Relaxed structures: CdZn3O4

In CdZn3O4, a fraction x of the Cd atoms was replaced by Mg. Every composition used one cell of 16 atoms with 2 of these sites, and the atoms and the lattice relaxed.

CdZn3O4 (Pm), relaxed in LDA (SIESTA):
{"group": "Pm", "cell": {"a": 5.293, "b": 3.267, "c": 5.749, "beta": 90.49}, "sites": [["Cd", "1a", 0.9975, 0, 0.1602], ["O", "1a", 0.1307, 0, 0.8099], ["O", "1a", 0.5857, 0, 0.1636], ["O", "1b", 0.1369, 0.5, 0.3609], ["O", "1b", 0.6269, 0.5, 0.669], ["Zn", "1a", 0.5006, 0, 0.8263], ["Zn", "1b", 0.5017, 0.5, 0.3421], ["Zn", "1b", 0.9989, 0.5, 0.6679]]}

MgCdZn6O8 (Cm), relaxed in r2SCAN (VASP):
{"group": "Cm", "cell": {"a": 10.553, "b": 6.58, "c": 7.754, "beta": 132.62}, "sites": [["Cd", "2a", 0.4152, 0.5, 0.8401], ["Mg", "2a", 0.4188, 0, 0.8304], ["O", "2a", 0.1373, 0.5, 0.1652], ["O", "2a", 0.1667, 0, 0.1916], ["O", "2a", 0.2064, 0.5, 0.8361], ["O", "2a", 0.2287, 0, 0.8313], ["O", "4b", 0.3905, 0.2355, 0.655], ["O", "4b", 0.4781, 0.2534, 0.3317], ["Zn", "2a", 0.3307, 0.5, 0.1739], ["Zn", "2a", 0.3415, 0, 0.1677], ["Zn", "4b", 0.0801, 0.2463, 0.6619], ["Zn", "4b", 0.1681, 0.2492, 0.3333]]}

MgCdZn6O8 (Cm), relaxed in LDA (SIESTA):
{"group": "Cm", "cell": {"a": 10.4, "b": 6.51, "c": 7.664, "beta": 132.45}, "sites": [["Cd", "2a", 0.4149, 0.5, 0.8403], ["Mg", "2a", 0.4208, 0, 0.8311], ["O", "2a", 0.1388, 0.5, 0.1676], ["O", "2a", 0.165, 0, 0.1905], ["O", "2a", 0.2054, 0.5, 0.8359], ["O", "2a", 0.2287, 0, 0.832], ["O", "4b", 0.3902, 0.238, 0.654], ["O", "4b", 0.4774, 0.253, 0.3314], ["Zn", "2a", 0.3315, 0.5, 0.1742], ["Zn", "2a", 0.341, 0, 0.1674], ["Zn", "4b", 0.081, 0.2454, 0.6617], ["Zn", "4b", 0.1677, 0.2494, 0.3334]]}

MgZn3O4 (Pm), relaxed in LDA (SIESTA):
{"group": "Pm", "cell": {"a": 5.117, "b": 3.233, "c": 5.571, "beta": 90.01}, "sites": [["Mg", "1a", 0.0028, 0, 0.8315], ["O", "1a", 0.1174, 0, 0.1667], ["O", "1a", 0.6178, 0, 0.833], ["O", "1b", 0.1169, 0.5, 0.6676], ["O", "1b", 0.6191, 0.5, 0.3329], ["Zn", "1a", 0.5012, 0, 0.1677], ["Zn", "1b", 0.004, 0.5, 0.3343], ["Zn", "1b", 0.4996, 0.5, 0.6664]]}
